Magnetic moments of SrMnZnSb2 (Pnma)

The starting structure is that of BaZn2Sb2 (Pnma), with the Zn on one of its sites replaced by Mn, and Ba replaced by Sr.

Method
VASP relaxed the atoms and the lattice in PBE, with PBE PAW potentials (Mn_pv, Zn, Sr_sv, Sb), a 520 eV cutoff, Gaussian smearing of 0.1 eV and 3×6×3 k-points along the computed cell's own vectors. The spins are collinear and spin–orbit coupling is left out, so no moment has an orbital part. An atom's moment is the part within a sphere round it, so the atoms' moments needn't add up to the cell's. In a test, such moments on V to Ni lay typically 0.2 to 0.4 μB from measured ordered moments. In a test, a search of spin orders like the one below ended with antiparallel spins for three in four known antiferromagnets, and with parallel ones for seven in eight ferromagnets.

Computing times, on virtual CPUs of a shared Intel Xeon server
Method | k-points | Work | Runs | Total CPU time
PBE (VASP) | 3×6×3 | 1 cell of 20 atoms, relaxed | 11 | 10 h
A total includes any relaxation, mostly from another method's geometry, and further runs for band edges, spin states, other properties or references, whose cells and meshes can differ.

The PBE formation energy is against the pure elements, each relaxed by the same method, and has no fitted corrections. In a test on known compounds, such values lay typically 0.05 eV per atom from measured enthalpies, and over 0.18 in one case of ten. It doesn't show whether the crystal is stable against other compounds.

Structure
The crystal is orthorhombic (Pnma). Its 20-atom cell in extended XYZ format, in Å:
20
Lattice="10.6537 0 0 0 4.4027 0 0 0 11.4602" pbc="T T T"
Mn 4.946 3.302 6.726
Mn 5.708 1.101 4.734
Mn 10.272 3.302 10.464
Mn 0.381 1.101 0.996
Zn 9.848 3.302 5.118
Zn 0.806 1.101 6.342
Zn 6.132 1.101 10.849
Zn 4.521 3.302 0.612
Sr 2.569 1.101 9.374
Sr 8.085 3.302 2.087
Sr 7.895 1.101 7.817
Sr 2.758 3.302 3.644
Sb 1.819 3.302 0.454
Sb 8.834 1.101 11.006
Sb 3.508 1.101 6.184
Sb 7.146 3.302 5.276
Sb 0.084 3.302 7.79
Sb 10.57 1.101 3.67
Sb 5.411 3.302 9.4
Sb 5.243 1.101 2.06

Spin moments in μB, in the same order of atoms:
PBE: 3.69 −3.69 −3.69 3.69 0.01 −0.01 0.01 −0.01 0.00 0.00 0.00 0.00 −0.02 0.02 −0.02 0.02 0.00 0.00 0.00 0.00

Results
Net spin moment of the 20-atom cell: PBE gives 0.00 μB
Formation energy: PBE gives −0.382 eV/atom
Volume: PBE gives 26.88 Å³ per atom

In PBE the state given has antiparallel spins that cancel, and a gap at the computed k-points. Its spins started with sizes of 4 μB on Mn. The crystal was first relaxed from a start with parallel spins, and two other patterns of signs were then tried at that geometry. The lower lay 231 meV per atom of Mn below the first state, so it was relaxed in its turn and is the one given. The first had parallel spins, with a net moment of 17.47 μB for this cell. An order that wasn't tried may lie lower. The relaxation kept the symmetry of the atoms and their starting spins. Any distortions of under 0.02 Å were then averaged out.